Computed properties of HfTa3Nb2N6 (Cm)

This crystal was built from HfNb5N6 (C2/m; itself made from NbN by substitution) by replacing 60% of the Nb by Ta in an ordered pattern.

PBE: plane-wave DFT, gave the structure
SevenNet-0: machine-learned potential, relaxed for itself

Computing times, on virtual CPUs of a shared Intel Xeon (Granite Rapids) server
Method | k-points | One run
PBE | 11×7×11 | 5.4 min on 2 CPUs
r2SCAN | 11×7×11 | 3.4 min on 2 CPUs
SevenNet-0 | n/a | under 1 s on 1 CPU
One run is the wall time to compute the 12-atom cell from scratch, at fixed geometry with those k-points, plus any analysis of its bands, orbitals and charges, which differs between methods.

The density of states is a broadened average over interpolated bands, and can be 20% or more from the value at the Fermi level itself.

data_HfTa3Nb2N6
_symmetry_space_group_name_H-M 'Cm'
_symmetry_Int_Tables_number 8
_cell_length_a 16.281
_cell_length_b 3.117
_cell_length_c 5.503
_cell_angle_alpha 90
_cell_angle_beta 109.13
_cell_angle_gamma 90
loop_
_atom_site_label
_atom_site_fract_x
_atom_site_fract_y
_atom_site_fract_z
N1 0.2452 0 0.228
N2 0.7587 0 0.772
N3 0.5876 0 0.9055
N4 0.0767 0 0.422
N5 0.9177 0 0.613
N6 0.415 0 0.0666
Ta1 0.1685 0 0.803
Nb1 0.6684 0 0.3543
Ta2 0.4892 0 0.4891
Nb2 0.8413 0 0.1959
Ta3 0.3268 0 0.6395
Hf1 0.0049 0 0.0112

Property | Method and value
Formation energy (eV/atom) | PBE gives −1.058, SevenNet-0 gives −1.172
Volume per atom (Å³) | PBE gives 11.00, SevenNet-0 gives 11.07
Bulk modulus (GPa) | SevenNet-0 gives 307
Density of states within 0.4 eV of E_F (states/eV per atom) | PBE gives 0.31

It has no band gap in PBE, and the states at the Fermi level are mainly Ta d and Nb d.

At 0 K, SevenNet-0 finds no imaginary vibration in a supercell of 24 atoms.